Relaxed structures: InGa3Te4

One point defect at a time was put into InGa3Te4: In-on-Ga antisite (site 2 of 3); Te vacancy (site 1 of 4); Te interstitial. The perfect cell has 32 atoms. Its lattice was held, and the atoms relaxed.

A neutral In-on-Ga antisite (site 2 of 3) in InGa3Te4 (P3m1), 32-atom cell, relaxed in PBE+D3(BJ) (GPAW):
{"group": "P3m1", "cell": {"a": 8.266, "c": 16.783}, "sites": [["Ga", "1a", 0, 0, 0.5811], ["Ga", "1c", "2/3", "1/3", 0.0826], ["Ga", "3d", 0.1662, 0.3324, 0.0825], ["Ga", "3d", 0.5011, 0.0021, 0.5709], ["Ga", "3d", 0.5019, 0.0037, 0.4245], ["In", "1a", 0, 0, 0.4277], ["In", "1c", "2/3", "1/3", 0.9271], ["In", "3d", 0.1663, 0.3325, 0.9273], ["Te", "1a", 0, 0, 0.1583], ["Te", "1a", 0, 0, 0.8379], ["Te", "1b", "1/3", "2/3", 0.3521], ["Te", "1b", "1/3", "2/3", 0.6441], ["Te", "3d", 0.0007, 0.5003, 0.8388], ["Te", "3d", 0.0007, 0.5004, 0.1573], ["Te", "3d", 0.339, 0.1695, 0.6495], ["Te", "3d", 0.3445, 0.1723, 0.3456]]}

A neutral Te vacancy (site 1 of 4) in InGa3Te4 (P3m1), 32-atom cell, relaxed in PBE+D3(BJ) (GPAW):
{"group": "P3m1", "cell": {"a": 8.266, "c": 16.783}, "sites": [["Ga", "1a", 0, 0, 0.426], ["Ga", "1a", 0, 0, 0.5725], ["Ga", "1c", "2/3", "1/3", 0.0792], ["Ga", "3d", 0.1611, 0.3223, 0.0788], ["Ga", "3d", 0.5011, 0.0022, 0.4287], ["Ga", "3d", 0.5013, 0.0026, 0.5752], ["In", "1c", "2/3", "1/3", 0.9241], ["In", "3d", 0.1411, 0.2822, 0.9209], ["Te", "1a", 0, 0, 0.1633], ["Te", "1b", "1/3", "2/3", 0.3552], ["Te", "1b", "1/3", "2/3", 0.6473], ["Te", "3d", 0.0026, 0.5013, 0.1515], ["Te", "3d", 0.0052, 0.5026, 0.8402], ["Te", "3d", 0.3301, 0.1651, 0.6504], ["Te", "3d", 0.335, 0.1675, 0.3522]]}

A neutral Te interstitial in InGa3Te4 (P3m1), 32-atom cell, relaxed in PBE+D3(BJ) (GPAW):
33
Lattice="8.2664 0 0 -4.1332 7.1589 0 0 0 16.7826" pbc="T T T"
Ga 2.047 3.65 1.433
Ga 4.026 7.132 1.444
Ga 0.096 7.145 1.453
Ga -2.069 3.614 2.253
Te 2.055 1.199 2.528
Te 3.984 4.845 2.923
Te 0.136 4.862 2.938
Te 6.198 1.023 3.039
Te 0.017 2.359 5.829
Te 4.119 2.355 5.828
Te -2.068 5.965 5.809
Te 2.069 5.938 5.994
Ga 2.067 1.165 7.107
Ga 6.202 1.222 7.105
Ga -0.052 4.732 7.1
Ga 4.186 4.727 7.1
Ga 6.204 1.24 9.529
Ga -0.051 4.742 9.524
Ga 4.185 4.736 9.524
Ga 2.067 1.178 9.552
Te 2.069 5.951 10.618
Te 0.015 2.382 10.813
Te 4.123 2.376 10.813
Te -2.068 5.961 10.828
Te 6.215 1.041 13.539
Te 3.841 5.012 13.774
Te 0.265 5.059 13.766
In -2.068 3.753 14.203
Te 2.068 1.257 14.272
In 8.099 0.129 15.576
In 4.329 0.184 15.588
In 2.023 3.733 15.586
Te 6.266 2.681 16.697
